CdCoMnO4 (Pmmn)

The starting structure is that of CdCo2O4 (Pmmn), with the Co on one of its sites replaced by Mn.

Method
VASP relaxed the atoms and the lattice in PBE+U, with PBE PAW potentials (O, Mn_pv, Co, Cd), a 520 eV cutoff, Gaussian smearing of 0.05 eV, U = 3.9 eV on Mn d, U = 3.32 eV on Co d and 4×2×5 k-points along the computed cell's own vectors. r2SCAN was run once at that geometry, with no U, from the same starting spins. The spins are collinear and spin–orbit coupling is left out, so no moment has an orbital part. An atom's moment is the part within a sphere round it, so the atoms' moments needn't add up to the cell's. In a test, such moments on V to Ni lay typically 0.2 to 0.4 μB from measured ordered moments. In a test, a search of spin orders like the one below ended with antiparallel spins for three in four known antiferromagnets, and with parallel ones for seven in eight ferromagnets.

Computing times, on virtual CPUs of a shared Intel Xeon server
Method | k-points | Work | Runs | Total CPU time
PBE+U (VASP) | 4×2×5 | 1 cell of 28 atoms, relaxed | 18 | 35 h
r2SCAN (VASP) | 4×2×5 | 1 cell of 28 atoms, fixed geometry | 1 | 2.2 h
A total includes any relaxation, mostly from another method's geometry, and further runs for band edges, spin states, other properties or references, whose cells and meshes can differ.

In a metal, r2SCAN tends to overstate moments. The PBE+U formation energy is against the pure elements, each relaxed by the same method but with no U on Mn or Co. It includes the fitted corrections of Wang et al. (2021) that the Materials Project uses: −0.687 eV for each O, −1.668 eV for each Mn and −1.638 eV for each Co. In a test on known compounds, such values lay typically 0.05 eV per atom from measured enthalpies, and over 0.18 in one case of ten. It doesn't show whether the crystal is stable against other compounds.

Structure
The crystal is orthorhombic, Pmmn (No. 59, origin choice 1), with a = 5.923 Å, b = 10.950 Å, c = 5.196 Å. These and the sites are of the conventional cell, and the computed one has 28 atoms.

Element | Site | Position | Spin moment in PBE+U (μB) | Spin moment in r2SCAN (μB)
O | 8g | 0.2457, 0.3524, 0.1892 | 0.03 | 0.10
O | 4e | 0, 0.1562, 0.3592 | −0.06 | 0.02
O | 4e | 0, 0.3406, 0.6625 | −0.05 | 0.03
Mn | 4d | 1/4, 1/4, 1/2 | 3.25 | 2.96
Co | 4e | 0, 0.2352, 0.0038 | 2.68 | 2.67
Cd | 2b | 0, 1/2, 0.0079 | 0.01 | 0.01
Cd | 2a | 0, 0, 0.6532 | 0.04 | 0.04

Results
Property | Method and value
Net spin moment of the 28-atom cell | PBE+U gives 24.00 μB, r2SCAN gives 24.10 μB
Formation energy | PBE+U gives −1.544 eV/atom
Volume | PBE+U gives 12.04 Å³ per atom

In PBE+U the state given has parallel spins, and no gap or one of under 0.1 eV. Its spins started with sizes of 5 μB on Mn and 4 μB on Co. The crystal was first relaxed from a start with parallel spins, and two other patterns of signs were then tried at that geometry. The first state is the one given. The nearest other had antiparallel spins that cancel, and lay 8 meV per atom of Co or Mn above it. So small a difference leaves the true order open. The same was done from low starting moments on Co, which ended 7 meV per atom higher, with no moment on Co. The relaxation kept the symmetry of the atoms and their starting spins. Any distortions of under 0.02 Å were then averaged out.